Relaxed structures: BaIr2BAs

In BaIr2BAs, one As atom in 5 was replaced by P or Ge. All runs used one cell of 25 atoms, in which the atoms and the lattice relaxed.

BaIr2BAs (I4mm), relaxed in r2SCAN+SOC (our DFT code):
{"group": "I4mm", "cell": {"a": 3.991, "c": 12.171}, "sites": [["As", "2a", 0, 0, 0.354], ["B", "2a", 0, 0, 0.6749], ["Ba", "2a", 0, 0, 0.9986], ["Ir", "4b", 0, 0.5, 0.2367]]}

BaIr2BAs (I4mm), relaxed in r2SCAN-L (VASP):
{"group": "I4mm", "cell": {"a": 4.019, "c": 12.104}, "sites": [["As", "2a", 0, 0, 0.3556], ["B", "2a", 0, 0, 0.6738], ["Ba", "2a", 0, 0, 0.9989], ["Ir", "4b", 0, 0.5, 0.2364]]}

BaIr2BAs (I4mm), relaxed in HSE06 (our DFT code):
{"group": "I4mm", "cell": {"a": 3.981, "c": 12.124}, "sites": [["As", "2a", 0, 0, 0.353], ["B", "2a", 0, 0, 0.6757], ["Ba", "2a", 0, 0, 0.9983], ["Ir", "4b", 0, 0.5, 0.237]]}

P substituting for As in BaIr2BAs (I4mm), 1 in 5, relaxed in r2SCAN (our DFT code):
{"group": "I4", "cell": {"a": 8.909, "c": 12.135}, "sites": [["As", "8c", 0.0987, 0.2997, 0.4554], ["B", "2a", 0, 0, 0.2739], ["B", "8c", 0.1005, 0.3009, 0.7748], ["Ba", "2a", 0, 0, 0.6004], ["Ba", "8c", 0.0976, 0.2943, 0.0972], ["Ir", "4b", 0, 0.5, 0.3375], ["Ir", "8c", 0.0992, 0.8007, 0.8388], ["Ir", "8c", 0.1007, 0.8001, 0.3378], ["P", "2a", 0, 0, 0.9397]]}

P substituting for As in BaIr2BAs (I4mm), 1 in 5, relaxed in PBEsol (our DFT code):
{"group": "I4", "cell": {"a": 8.859, "c": 11.885}, "sites": [["As", "8c", 0.0985, 0.3001, 0.4589], ["B", "2a", 0, 0, 0.2721], ["B", "8c", 0.1006, 0.3009, 0.7722], ["Ba", "2a", 0, 0, 0.6002], ["Ba", "8c", 0.0972, 0.2931, 0.0971], ["Ir", "4b", 0, 0.5, 0.3369], ["Ir", "8c", 0.0994, 0.8005, 0.8382], ["Ir", "8c", 0.1008, 0.8001, 0.3379], ["P", "2a", 0, 0, 0.9419]]}

P substituting for As in BaIr2BAs (I4mm), 1 in 5, relaxed in r2SCAN+SOC (our DFT code):
{"group": "I4", "cell": {"a": 8.903, "c": 12.138}, "sites": [["As", "8c", 0.0987, 0.2997, 0.4558], ["B", "2a", 0, 0, 0.2741], ["B", "8c", 0.1004, 0.3008, 0.7748], ["Ba", "2a", 0, 0, 0.6003], ["Ba", "8c", 0.0976, 0.2943, 0.0971], ["Ir", "4b", 0, 0.5, 0.3372], ["Ir", "8c", 0.0992, 0.8008, 0.8387], ["Ir", "8c", 0.1007, 0.8, 0.3376], ["P", "2a", 0, 0, 0.9403]]}

P substituting for As in BaIr2BAs (I4mm), 1 in 5, relaxed in r2SCAN-L (VASP):
{"group": "I4", "cell": {"a": 8.964, "c": 12.073}, "sites": [["As", "8c", 0.0984, 0.2997, 0.4575], ["B", "2a", 0, 0, 0.2726], ["B", "8c", 0.1005, 0.3008, 0.7738], ["Ba", "2a", 0, 0, 0.6007], ["Ba", "8c", 0.0973, 0.2939, 0.0973], ["Ir", "4b", 0, 0.5, 0.3368], ["Ir", "8c", 0.0992, 0.8007, 0.8384], ["Ir", "8c", 0.1008, 0.8001, 0.3372], ["P", "2a", 0, 0, 0.9415]]}

P substituting for As in BaIr2BAs (I4mm), 1 in 5, relaxed in HSE06 (our DFT code):
{"group": "I4", "cell": {"a": 8.879, "c": 12.091}, "sites": [["As", "8c", 0.0987, 0.2997, 0.4549], ["B", "2a", 0, 0, 0.2749], ["B", "8c", 0.1005, 0.3009, 0.7756], ["Ba", "2a", 0, 0, 0.5998], ["Ba", "8c", 0.0975, 0.2943, 0.0967], ["Ir", "4b", 0, 0.5, 0.3375], ["Ir", "8c", 0.0992, 0.8008, 0.8389], ["Ir", "8c", 0.1007, 0.8, 0.3379], ["P", "2a", 0, 0, 0.9397]]}

Ge substituting for As in BaIr2BAs (I4mm), 1 in 5, relaxed in r2SCAN (our DFT code):
{"group": "I4", "cell": {"a": 8.939, "c": 12.137}, "sites": [["As", "8c", 0.101, 0.2999, 0.4536], ["B", "2a", 0, 0, 0.2737], ["B", "8c", 0.0998, 0.3003, 0.7758], ["Ba", "2a", 0, 0, 0.5988], ["Ba", "8c", 0.0997, 0.2994, 0.0991], ["Ge", "2a", 0, 0, 0.9528], ["Ir", "4b", 0, 0.5, 0.3376], ["Ir", "8c", 0.0991, 0.7998, 0.3374], ["Ir", "8c", 0.1009, 0.7991, 0.8353]]}

Ge substituting for As in BaIr2BAs (I4mm), 1 in 5, relaxed in PBEsol (our DFT code):
{"group": "I4", "cell": {"a": 8.887, "c": 11.878}, "sites": [["As", "8c", 0.1011, 0.2999, 0.4568], ["B", "2a", 0, 0, 0.2708], ["B", "8c", 0.0998, 0.3002, 0.773], ["Ba", "2a", 0, 0, 0.5985], ["Ba", "8c", 0.0999, 0.2997, 0.0991], ["Ge", "2a", 0, 0, 0.9572], ["Ir", "4b", 0, 0.5, 0.3373], ["Ir", "8c", 0.0991, 0.7998, 0.337], ["Ir", "8c", 0.1008, 0.7993, 0.8351]]}

Ge substituting for As in BaIr2BAs (I4mm), 1 in 5, relaxed in r2SCAN+SOC (our DFT code):
{"group": "I4", "cell": {"a": 8.932, "c": 12.148}, "sites": [["As", "8c", 0.1009, 0.3, 0.4541], ["B", "2a", 0, 0, 0.2739], ["B", "8c", 0.0999, 0.3003, 0.7757], ["Ba", "2a", 0, 0, 0.5987], ["Ba", "8c", 0.0996, 0.2993, 0.099], ["Ge", "2a", 0, 0, 0.953], ["Ir", "4b", 0, 0.5, 0.3373], ["Ir", "8c", 0.0992, 0.7998, 0.3373], ["Ir", "8c", 0.1009, 0.799, 0.8351]]}

Ge substituting for As in BaIr2BAs (I4mm), 1 in 5, relaxed in r2SCAN-L (VASP):
{"group": "I4", "cell": {"a": 8.995, "c": 12.076}, "sites": [["As", "8c", 0.101, 0.2999, 0.4558], ["B", "2a", 0, 0, 0.2728], ["B", "8c", 0.0999, 0.3005, 0.7747], ["Ba", "2a", 0, 0, 0.5991], ["Ba", "8c", 0.0996, 0.2993, 0.0993], ["Ge", "2a", 0, 0, 0.9537], ["Ir", "4b", 0, 0.5, 0.3371], ["Ir", "8c", 0.0991, 0.7998, 0.337], ["Ir", "8c", 0.101, 0.7989, 0.8345]]}

Ge substituting for As in BaIr2BAs (I4mm), 1 in 5, relaxed in HSE06 (our DFT code):
{"group": "I4", "cell": {"a": 8.914, "c": 12.081}, "sites": [["As", "8c", 0.1011, 0.2999, 0.453], ["B", "2a", 0, 0, 0.2748], ["B", "8c", 0.0997, 0.3003, 0.7764], ["Ba", "2a", 0, 0, 0.5981], ["Ba", "8c", 0.0998, 0.2998, 0.0989], ["Ge", "2a", 0, 0, 0.9525], ["Ir", "4b", 0, 0.5, 0.3377], ["Ir", "8c", 0.0991, 0.7997, 0.3376], ["Ir", "8c", 0.1011, 0.7989, 0.8352]]}
